Relaxed structures: CuTe

The amount of Bi in CuTe was varied, by putting it in place of one Te atom in cells of 32, 16 and 8 atoms. In each cell the atoms and the lattice relaxed.

CuTe (Pmmn), relaxed in r2SCAN+D3(BJ) (VASP):
{"group": "Pmmn", "origin": 2, "cell": {"a": 3.219, "b": 3.956, "c": 7.04}, "sites": [["Cu", "2b", 0.25, 0.75, 0.5361], ["Te", "2a", 0.25, 0.25, 0.7719]]}

CuTe (Pmmn), relaxed in PBEsol+D3 (GPAW):
{"group": "Pmmn", "origin": 2, "cell": {"a": 3.104, "b": 3.931, "c": 6.717}, "sites": [["Cu", "2b", 0.25, 0.75, 0.5438], ["Te", "2a", 0.25, 0.25, 0.7878]]}

CuTe (Pmmn), relaxed in PBE+D3 (CP2K):
{"group": "Pmmn", "origin": 2, "cell": {"a": 3.175, "b": 4.014, "c": 7.162}, "sites": [["Cu", "2b", 0.25, 0.75, 0.5437], ["Te", "2a", 0.25, 0.25, 0.7767]]}

Bi substituting for Te in CuTe (Pmmn), 6.25% Bi, relaxed in r2SCAN+D3(BJ) (VASP):
{"group": "Fmm2", "cell": {"a": 12.751, "b": 15.862, "c": 14.125}, "sites": [["Bi", "4a", 0, 0, 0.9009], ["Cu", "8c", 0, 0.1255, 0.766], ["Cu", "8c", 0, 0.1257, 0.2705], ["Cu", "8d", 0.1123, 0, 0.7302], ["Cu", "8d", 0.1258, 0, 0.233], ["Cu", "16e", 0.1253, 0.2494, 0.2305], ["Cu", "16e", 0.2452, 0.1242, 0.7679], ["Te", "4a", 0, 0, 0.3864], ["Te", "8b", 0.25, 0.25, 0.3852], ["Te", "8c", 0, 0.2443, 0.8864], ["Te", "8d", 0.2462, 0, 0.8848], ["Te", "16e", 0.1253, 0.1247, 0.1149], ["Te", "16e", 0.1257, 0.1249, 0.6119]]}

Bi substituting for Te in CuTe (Pmmn), 6.25% Bi, relaxed in PBE+D3(BJ) (VASP):
{"group": "Fmm2", "cell": {"a": 12.561, "b": 15.885, "c": 13.708}, "sites": [["Bi", "4a", 0, 0, 0.9083], ["Cu", "8c", 0, 0.1254, 0.7692], ["Cu", "8c", 0, 0.1257, 0.2722], ["Cu", "8d", 0.1148, 0, 0.7284], ["Cu", "8d", 0.126, 0, 0.2291], ["Cu", "16e", 0.1258, 0.2496, 0.2278], ["Cu", "16e", 0.2457, 0.1242, 0.771], ["Te", "4a", 0, 0, 0.3921], ["Te", "8b", 0.25, 0.25, 0.392], ["Te", "8c", 0, 0.2455, 0.8925], ["Te", "8d", 0.2484, 0, 0.8916], ["Te", "16e", 0.1256, 0.1248, 0.6057], ["Te", "16e", 0.1257, 0.125, 0.1078]]}

Bi substituting for Te in CuTe (Pmmn), 6.25% Bi, relaxed in PBE+D3 (CP2K):
{"group": "Fmm2", "cell": {"a": 12.756, "b": 15.996, "c": 14.347}, "sites": [["Bi", "4a", 0, 0, 0.9004], ["Cu", "8c", 0, 0.1258, 0.2738], ["Cu", "8c", 0, 0.1259, 0.7667], ["Cu", "8d", 0.1115, 0, 0.7265], ["Cu", "8d", 0.1227, 0, 0.2327], ["Cu", "16e", 0.125, 0.2492, 0.2289], ["Cu", "16e", 0.2446, 0.1243, 0.7695], ["Te", "4a", 0, 0, 0.3902], ["Te", "8b", 0.25, 0.25, 0.3868], ["Te", "8c", 0, 0.2442, 0.8885], ["Te", "8d", 0.247, 0, 0.886], ["Te", "16e", 0.125, 0.1241, 0.1136], ["Te", "16e", 0.1265, 0.1256, 0.6098]]}

Bi substituting for Te in CuTe (Pmmn), 12.5% Bi, relaxed in r2SCAN+D3(BJ) (VASP):
{"group": "Fmm2", "cell": {"a": 7.886, "b": 12.965, "c": 13.994}, "sites": [["Bi", "4a", 0, 0, 0.0974], ["Cu", "8b", 0.25, 0.25, 0.2344], ["Cu", "8c", 0, 0.1116, 0.2674], ["Cu", "8c", 0, 0.1269, 0.7681], ["Cu", "8d", 0.2458, 0, 0.7335], ["Te", "4a", 0, 0, 0.6142], ["Te", "8c", 0, 0.2447, 0.1165], ["Te", "16e", 0.25, 0.126, 0.8871]]}

Bi substituting for Te in CuTe (Pmmn), 12.5% Bi, relaxed in PBE+D3(BJ) (VASP):
{"group": "Fmm2", "cell": {"a": 7.931, "b": 12.652, "c": 13.584}, "sites": [["Bi", "4a", 0, 0, 0.0899], ["Cu", "8b", 0.25, 0.25, 0.2303], ["Cu", "8c", 0, 0.1149, 0.269], ["Cu", "8c", 0, 0.1273, 0.7737], ["Cu", "8d", 0.2462, 0, 0.7305], ["Te", "4a", 0, 0, 0.6078], ["Te", "8c", 0, 0.2486, 0.1089], ["Te", "16e", 0.2479, 0.1261, 0.3944]]}

Bi substituting for Te in CuTe (Pmmn), 12.5% Bi, relaxed in PBE+D3 (CP2K):
{"group": "Fmm2", "cell": {"a": 7.982, "b": 12.821, "c": 14.234}, "sites": [["Bi", "4a", 0, 0, 0.0955], ["Cu", "8b", 0.25, 0.25, 0.2326], ["Cu", "8c", 0, 0.1114, 0.2699], ["Cu", "8c", 0, 0.1251, 0.7713], ["Cu", "8d", 0.2466, 0, 0.7294], ["Te", "4a", 0, 0, 0.6107], ["Te", "8c", 0, 0.2471, 0.1148], ["Te", "16e", 0.2495, 0.126, 0.3895]]}

Bi substituting for Te in CuTe (Pmmn), 25% Bi, relaxed in r2SCAN+D3(BJ) (VASP):
8
Lattice="-3.1869 3.9159 0 -3.1869 -3.9159 0 3.1869 0 7.1574" pbc="T T T"
Bi 0 0 1.461
Te -3.187 0 1.667
Cu -3.187 -1.899 3.353
Cu -3.187 1.899 3.353
Cu -1.414 0 3.858
Cu 1.414 0 3.858
Te -1.593 -1.958 5.54
Te -1.593 1.958 5.54

Bi substituting for Te in CuTe (Pmmn), 25% Bi, relaxed in PBE+D3(BJ) (VASP):
8
Lattice="-3.1616 3.9252 0 -3.1616 -3.9252 0 3.1616 0 6.8945" pbc="T T T"
Bi 0 0 1.298
Te -3.162 0 1.513
Cu -3.162 -1.902 3.205
Cu -3.162 1.902 3.205
Cu -1.419 0 3.743
Cu 1.419 0 3.743
Te -1.581 -1.963 5.436
Te -1.581 1.963 5.436

Bi substituting for Te in CuTe (Pmmn), 25% Bi, relaxed in PBEsol+D3 (GPAW):
8
Lattice="-3.1181 3.8789 0 -3.1181 -3.8789 0 3.1181 0 6.8149" pbc="T T T"
Bi 0 0 1.289
Te -3.118 0 1.495
Cu -3.118 -1.886 3.163
Cu -3.118 1.886 3.163
Cu -1.417 0 3.702
Cu 1.417 0 3.702
Te -1.559 -1.939 5.373
Te -1.559 1.939 5.373

Bi substituting for Te in CuTe (Pmmn), 25% Bi, relaxed in PBE+D3 (CP2K):
8
Lattice="-3.1969 3.9426 0 -3.1969 -3.9426 0 3.1969 0 7.2376" pbc="T T T"
Bi 0 0 1.457
Te -3.197 0 1.643
Cu -3.197 -1.909 3.371
Cu -3.197 1.909 3.371
Cu -1.423 0 3.919
Cu 1.423 0 3.919
Te -1.598 -1.971 5.635
Te -1.598 1.971 5.635
